Relaxed structures: Ga3AlN3As

In Ga3AlN3As, every Ga atom was replaced by B or In. Each began in the structure of Ga3AlN3As, and the atoms and the lattice relaxed within its symmetry.

Ga3AlN3As (Cm), relaxed in N12 (VASP) (doubtful: the result may have an error that comes from the set-up or the analysis):
{"group": "Cm", "cell": {"a": 11.076, "b": 3.331, "c": 5.836, "beta": 100.25}, "sites": [["Al", "2a", 0.243, 0, 0.749], ["As", "2a", 0.0644, 0.5, 0.1885], ["Ga", "2a", 0.2787, 0.5, 0.2629], ["Ga", "2a", 0.478, 0.5, 0.9442], ["Ga", "2a", 0.4988, 0, 0.5402], ["N", "2a", 0.0676, 0, 0.6885], ["N", "2a", 0.3003, 0.5, 0.9112], ["N", "2a", 0.3191, 0, 0.4656]]}

Ga3AlN3As (Cm), relaxed in r2SCAN+D3(BJ)-ATM (our DFT code) (doubtful: the result may have an error that comes from the set-up or the analysis):
{"group": "Cm", "cell": {"a": 11.111, "b": 3.357, "c": 5.834, "beta": 100.45}, "sites": [["Al", "2a", 0.2428, 0, 0.7486], ["As", "2a", 0.0647, 0.5, 0.1887], ["Ga", "2a", 0.2784, 0.5, 0.2612], ["Ga", "2a", 0.4795, 0.5, 0.9477], ["Ga", "2a", 0.4983, 0, 0.5394], ["N", "2a", 0.0663, 0, 0.6884], ["N", "2a", 0.3012, 0.5, 0.9127], ["N", "2a", 0.3188, 0, 0.4633]]}

Ga3AlN3As (Cm), relaxed in HISS (our DFT code) (doubtful: the result may have an error that comes from the set-up or the analysis):
{"group": "Cm", "cell": {"a": 11.078, "b": 3.343, "c": 5.81, "beta": 100.47}, "sites": [["Al", "2a", 0.2425, 0, 0.7484], ["As", "2a", 0.0648, 0.5, 0.1887], ["Ga", "2a", 0.2783, 0.5, 0.2613], ["Ga", "2a", 0.4794, 0.5, 0.9479], ["Ga", "2a", 0.4983, 0, 0.5391], ["N", "2a", 0.0654, 0, 0.6884], ["N", "2a", 0.3019, 0.5, 0.9142], ["N", "2a", 0.3193, 0, 0.4619]]}

Ga3AlN3As (Cm), relaxed in HSE06 (our DFT code) (doubtful: the result may have an error that comes from the set-up or the analysis):
{"group": "Cm", "cell": {"a": 11.137, "b": 3.365, "c": 5.851, "beta": 100.43}, "sites": [["Al", "2a", 0.2427, 0, 0.7485], ["As", "2a", 0.0646, 0.5, 0.1885], ["Ga", "2a", 0.2787, 0.5, 0.2616], ["Ga", "2a", 0.4792, 0.5, 0.9471], ["Ga", "2a", 0.4984, 0, 0.5397], ["N", "2a", 0.0661, 0, 0.6884], ["N", "2a", 0.3013, 0.5, 0.9131], ["N", "2a", 0.319, 0, 0.4631]]}

B3AlN3As (Cm), relaxed in r2SCAN (our DFT code) (doubtful: the result may have an error that comes from the set-up or the analysis):
{"group": "Cm", "cell": {"a": 9.781, "b": 2.912, "c": 5.035, "beta": 100.51}, "sites": [["Al", "2a", 0.2583, 0.5, 0.2515], ["As", "2a", 0.429, 0, 0.8077], ["B", "2a", 0.0137, 0.5, 0.4722], ["B", "2a", 0.0158, 0, 0.0382], ["B", "2a", 0.2185, 0, 0.7527], ["N", "2a", 0.1726, 0.5, 0.5744], ["N", "2a", 0.1791, 0, 0.0419], ["N", "2a", 0.463, 0.5, 0.3114]]}

B3AlN3As (Cm), relaxed in PBEsol (our DFT code) (doubtful: the result may have an error that comes from the set-up or the analysis):
{"group": "Cm", "cell": {"a": 9.818, "b": 2.879, "c": 5.03, "beta": 100.77}, "sites": [["Al", "2a", 0.2601, 0.5, 0.256], ["As", "2a", 0.4271, 0, 0.8035], ["B", "2a", 0.0137, 0.5, 0.4691], ["B", "2a", 0.0179, 0, 0.0395], ["B", "2a", 0.2163, 0, 0.7524], ["N", "2a", 0.1717, 0.5, 0.578], ["N", "2a", 0.1782, 0, 0.0413], ["N", "2a", 0.465, 0.5, 0.3101]]}

B3AlN3As (Cm), relaxed in N12 (VASP) (doubtful: the result may have an error that comes from the set-up or the analysis):
{"group": "Cm", "cell": {"a": 9.773, "b": 2.842, "c": 4.987, "beta": 101.2}, "sites": [["Al", "2a", 0.2612, 0.5, 0.2608], ["As", "2a", 0.4259, 0, 0.7993], ["B", "2a", 0.0139, 0.5, 0.4656], ["B", "2a", 0.0196, 0, 0.0399], ["B", "2a", 0.215, 0, 0.7547], ["N", "2a", 0.1706, 0.5, 0.5794], ["N", "2a", 0.1785, 0, 0.0439], ["N", "2a", 0.4653, 0.5, 0.3065]]}

B3AlN3As (Cm), relaxed in r2SCAN+D3(BJ)-ATM (our DFT code) (doubtful: the result may have an error that comes from the set-up or the analysis):
{"group": "Cm", "cell": {"a": 9.762, "b": 2.904, "c": 5.024, "beta": 100.53}, "sites": [["Al", "2a", 0.2585, 0.5, 0.2519], ["As", "2a", 0.4289, 0, 0.8075], ["B", "2a", 0.0135, 0.5, 0.472], ["B", "2a", 0.0159, 0, 0.0382], ["B", "2a", 0.2184, 0, 0.7525], ["N", "2a", 0.1726, 0.5, 0.5745], ["N", "2a", 0.1791, 0, 0.042], ["N", "2a", 0.463, 0.5, 0.3115]]}

B3AlN3As (Cm), relaxed in HISS (our DFT code) (doubtful: the result may have an error that comes from the set-up or the analysis):
{"group": "Cm", "cell": {"a": 9.708, "b": 2.885, "c": 5.003, "beta": 100.45}, "sites": [["Al", "2a", 0.2583, 0.5, 0.2512], ["As", "2a", 0.4292, 0, 0.8083], ["B", "2a", 0.0134, 0.5, 0.4715], ["B", "2a", 0.016, 0, 0.0386], ["B", "2a", 0.2181, 0, 0.7513], ["N", "2a", 0.1729, 0.5, 0.5752], ["N", "2a", 0.179, 0, 0.0417], ["N", "2a", 0.4632, 0.5, 0.3122]]}

B3AlN3As (Cm), relaxed in HSE06 (our DFT code) (doubtful: the result may have an error that comes from the set-up or the analysis):
{"group": "Cm", "cell": {"a": 9.757, "b": 2.896, "c": 5.021, "beta": 100.51}, "sites": [["Al", "2a", 0.2587, 0.5, 0.252], ["As", "2a", 0.4287, 0, 0.8076], ["B", "2a", 0.0135, 0.5, 0.471], ["B", "2a", 0.0163, 0, 0.0386], ["B", "2a", 0.2177, 0, 0.7517], ["N", "2a", 0.1725, 0.5, 0.5756], ["N", "2a", 0.1788, 0, 0.0416], ["N", "2a", 0.4637, 0.5, 0.3119]]}

In3AlN3As (Cm), relaxed in r2SCAN (our DFT code) (doubtful: the result may have an error that comes from the set-up or the analysis):
{"group": "Cm", "cell": {"a": 11.875, "b": 3.56, "c": 6.397, "beta": 99.26}, "sites": [["Al", "2a", 0.2432, 0, 0.7473], ["As", "2a", 0.0617, 0.5, 0.1848], ["In", "2a", 0.0037, 0.5, 0.5414], ["In", "2a", 0.2788, 0.5, 0.2687], ["In", "2a", 0.4745, 0.5, 0.9361], ["N", "2a", 0.0809, 0, 0.6923], ["N", "2a", 0.2913, 0.5, 0.8926], ["N", "2a", 0.3159, 0, 0.4867]]}

In3AlN3As (Cm), relaxed in PBEsol (our DFT code) (doubtful: the result may have an error that comes from the set-up or the analysis):
{"group": "Cm", "cell": {"a": 11.878, "b": 3.518, "c": 6.415, "beta": 98.91}, "sites": [["Al", "2a", 0.2432, 0, 0.7483], ["As", "2a", 0.0632, 0.5, 0.1858], ["In", "2a", 0.0025, 0.5, 0.5404], ["In", "2a", 0.2807, 0.5, 0.2685], ["In", "2a", 0.4733, 0.5, 0.9342], ["N", "2a", 0.0806, 0, 0.6926], ["N", "2a", 0.2909, 0.5, 0.8935], ["N", "2a", 0.3156, 0, 0.4868]]}

In3AlN3As (Cm), relaxed in N12 (VASP) (doubtful: the result may have an error that comes from the set-up or the analysis):
{"group": "Cm", "cell": {"a": 11.79, "b": 3.491, "c": 6.434, "beta": 98.68}, "sites": [["Al", "2a", 0.2439, 0, 0.7474], ["As", "2a", 0.0616, 0.5, 0.187], ["In", "2a", 0.0028, 0.5, 0.5419], ["In", "2a", 0.2798, 0.5, 0.2707], ["In", "2a", 0.4736, 0.5, 0.9333], ["N", "2a", 0.0821, 0, 0.6929], ["N", "2a", 0.2908, 0.5, 0.8879], ["N", "2a", 0.3153, 0, 0.4889]]}

In3AlN3As (Cm), relaxed in HSE06 (our DFT code) (doubtful: the result may have an error that comes from the set-up or the analysis):
{"group": "Cm", "cell": {"a": 11.842, "b": 3.571, "c": 6.362, "beta": 99.46}, "sites": [["Al", "2a", 0.2431, 0, 0.7471], ["As", "2a", 0.0613, 0.5, 0.1841], ["In", "2a", 0.0042, 0.5, 0.5418], ["In", "2a", 0.2783, 0.5, 0.2687], ["In", "2a", 0.4748, 0.5, 0.937], ["N", "2a", 0.0802, 0, 0.6917], ["N", "2a", 0.2917, 0.5, 0.8945], ["N", "2a", 0.3163, 0, 0.485]]}

In3AlN3As (Cm), held on the lattice of Ga3AlN3As, relaxed in r2SCAN (our DFT code) (doubtful: the result may have an error that comes from the set-up or the analysis):
{"group": "Cm", "cell": {"a": 11.138, "b": 3.365, "c": 5.851, "beta": 100.43}, "sites": [["Al", "2a", 0.2406, 0, 0.7771], ["As", "2a", 0.0685, 0.5, 0.1476], ["In", "2a", 0.0102, 0.5, 0.5098], ["In", "2a", 0.2866, 0.5, 0.2949], ["In", "2a", 0.4611, 0.5, 0.902], ["N", "2a", 0.0811, 0, 0.6741], ["N", "2a", 0.281, 0.5, 0.9221], ["N", "2a", 0.321, 0, 0.5224]]}

In3AlN3As (Cm), held on the lattice of Ga3AlN3As, relaxed in PBEsol (our DFT code) (doubtful: the result may have an error that comes from the set-up or the analysis):
{"group": "Cm", "cell": {"a": 11.149, "b": 3.351, "c": 5.862, "beta": 100.25}, "sites": [["Al", "2a", 0.2384, 0, 0.7875], ["As", "2a", 0.072, 0.5, 0.1336], ["In", "2a", 0.0107, 0.5, 0.4954], ["In", "2a", 0.2882, 0.5, 0.3072], ["In", "2a", 0.4569, 0.5, 0.8897], ["N", "2a", 0.0801, 0, 0.6665], ["N", "2a", 0.28, 0.5, 0.9334], ["N", "2a", 0.3237, 0, 0.5367]]}

In3AlN3As (Cm), held on the lattice of Ga3AlN3As, relaxed in N12 (VASP) (doubtful: the result may have an error that comes from the set-up or the analysis):
{"group": "Cm", "cell": {"a": 11.076, "b": 3.331, "c": 5.836, "beta": 100.25}, "sites": [["Al", "2a", 0.2386, 0, 0.7865], ["As", "2a", 0.0718, 0.5, 0.136], ["In", "2a", 0.0109, 0.5, 0.4984], ["In", "2a", 0.2895, 0.5, 0.3046], ["In", "2a", 0.4568, 0.5, 0.8901], ["N", "2a", 0.0811, 0, 0.6684], ["N", "2a", 0.2788, 0.5, 0.9296], ["N", "2a", 0.3226, 0, 0.5364]]}

In3AlN3As (Cm), held on the lattice of Ga3AlN3As, relaxed in HSE06 (our DFT code) (doubtful: the result may have an error that comes from the set-up or the analysis):
{"group": "Cm", "cell": {"a": 11.136, "b": 3.366, "c": 5.85, "beta": 100.44}, "sites": [["Al", "2a", 0.2411, 0, 0.7736], ["As", "2a", 0.0675, 0.5, 0.1517], ["In", "2a", 0.0102, 0.5, 0.5147], ["In", "2a", 0.2857, 0.5, 0.2911], ["In", "2a", 0.4624, 0.5, 0.9064], ["N", "2a", 0.0808, 0, 0.6766], ["N", "2a", 0.2818, 0.5, 0.9196], ["N", "2a", 0.3205, 0, 0.5163]]}
